Relaxed structures: KCu4S3

In KCu4S3, one S atom in 12 (4-fold site) was replaced by C, Se or I. All runs used one cell of 32 atoms, in which the atoms and the lattice relaxed.

C substituting for S (4-fold site) in KCu4S3 (P4/mmm), 1 in 12, relaxed in r2SCAN (VASP):
{"group": "I4mm", "cell": {"a": 7.682, "c": 18.58}, "sites": [["C", "2a", 0, 0, 0.6333], ["Cu", "8d", 0, 0.2376, 0.6614], ["Cu", "8d", 0, 0.2496, 0.8313], ["Cu", "8d", 0, 0.2506, 0.172], ["Cu", "8d", 0, 0.2531, 0.3289], ["K", "8c", 0.2477, 0.2477, 0.9992], ["S", "2a", 0, 0, 0.1037], ["S", "2a", 0, 0, 0.3947], ["S", "2a", 0, 0, 0.8997], ["S", "4b", 0, 0.5, 0.1019], ["S", "4b", 0, 0.5, 0.3978], ["S", "8c", 0.2477, 0.2477, 0.7494]]}

C substituting for S (4-fold site) in KCu4S3 (P4/mmm), 1 in 12, relaxed in PBEsol (VASP):
{"group": "I4mm", "cell": {"a": 7.617, "c": 18.331}, "sites": [["C", "2a", 0, 0, 0.6317], ["Cu", "8d", 0, 0.2384, 0.6612], ["Cu", "8d", 0, 0.2485, 0.8321], ["Cu", "8d", 0, 0.2517, 0.1728], ["Cu", "8d", 0, 0.2545, 0.3278], ["K", "8c", 0.2488, 0.2488, 0.9994], ["S", "2a", 0, 0, 0.1039], ["S", "2a", 0, 0, 0.3934], ["S", "2a", 0, 0, 0.9021], ["S", "4b", 0, 0.5, 0.1008], ["S", "4b", 0, 0.5, 0.3986], ["S", "8c", 0.2461, 0.2461, 0.7493]]}

Se substituting for S (4-fold site) in KCu4S3 (P4/mmm), 1 in 12, relaxed in r2SCAN (VASP):
{"group": "I4mm", "cell": {"a": 7.729, "c": 18.699}, "sites": [["Cu", "8d", 0, 0.2493, 0.3309], ["Cu", "8d", 0, 0.2494, 0.1691], ["Cu", "8d", 0, 0.251, 0.8291], ["Cu", "8d", 0, 0.2559, 0.6739], ["K", "8c", 0.2466, 0.2466, 0.9984], ["S", "2a", 0, 0, 0.1027], ["S", "2a", 0, 0, 0.3971], ["S", "2a", 0, 0, 0.895], ["S", "4b", 0, 0.5, 0.1035], ["S", "4b", 0, 0.5, 0.3964], ["S", "8c", 0.2487, 0.2487, 0.2502], ["Se", "2a", 0, 0, 0.5991]]}

Se substituting for S (4-fold site) in KCu4S3 (P4/mmm), 1 in 12, relaxed in PBEsol (VASP):
{"group": "I4mm", "cell": {"a": 7.659, "c": 18.458}, "sites": [["Cu", "8d", 0, 0.249, 0.3309], ["Cu", "8d", 0, 0.2491, 0.1693], ["Cu", "8d", 0, 0.2513, 0.8288], ["Cu", "8d", 0, 0.2563, 0.6742], ["K", "8c", 0.2464, 0.2464, 0.9983], ["S", "2a", 0, 0, 0.1015], ["S", "2a", 0, 0, 0.3985], ["S", "2a", 0, 0, 0.8955], ["S", "4b", 0, 0.5, 0.1026], ["S", "4b", 0, 0.5, 0.3973], ["S", "8c", 0.2482, 0.2482, 0.2502], ["Se", "2a", 0, 0, 0.5983]]}

I substituting for S (4-fold site) in KCu4S3 (P4/mmm), 1 in 12, relaxed in r2SCAN (VASP):
{"group": "I4", "cell": {"a": 7.798, "c": 19.005}, "sites": [["Cu", "8c", 0.014, 0.3121, 0.6919], ["Cu", "8c", 0.0208, 0.7554, 0.3337], ["Cu", "8c", 0.0266, 0.7463, 0.8282], ["Cu", "8c", 0.0292, 0.2441, 0.1581], ["I", "2a", 0, 0, 0.6066], ["K", "8c", 0.2443, 0.7519, 0.9933], ["S", "2a", 0, 0, 0.0946], ["S", "2a", 0, 0, 0.4001], ["S", "2a", 0, 0, 0.8882], ["S", "4b", 0, 0.5, 0.0983], ["S", "4b", 0, 0.5, 0.3937], ["S", "8c", 0.2369, 0.2456, 0.2484]]}

I substituting for S (4-fold site) in KCu4S3 (P4/mmm), 1 in 12, relaxed in PBEsol (VASP):
{"group": "I4", "cell": {"a": 7.708, "c": 18.72}, "sites": [["Cu", "8c", 0.0092, 0.756, 0.3338], ["Cu", "8c", 0.0094, 0.3104, 0.6907], ["Cu", "8c", 0.0128, 0.746, 0.8267], ["Cu", "8c", 0.0174, 0.2428, 0.159], ["I", "2a", 0, 0, 0.6098], ["K", "8c", 0.2449, 0.7527, 0.9933], ["S", "2a", 0, 0, 0.0926], ["S", "2a", 0, 0, 0.4027], ["S", "2a", 0, 0, 0.8887], ["S", "4b", 0, 0.5, 0.0967], ["S", "4b", 0, 0.5, 0.3949], ["S", "8c", 0.2368, 0.2433, 0.2491]]}
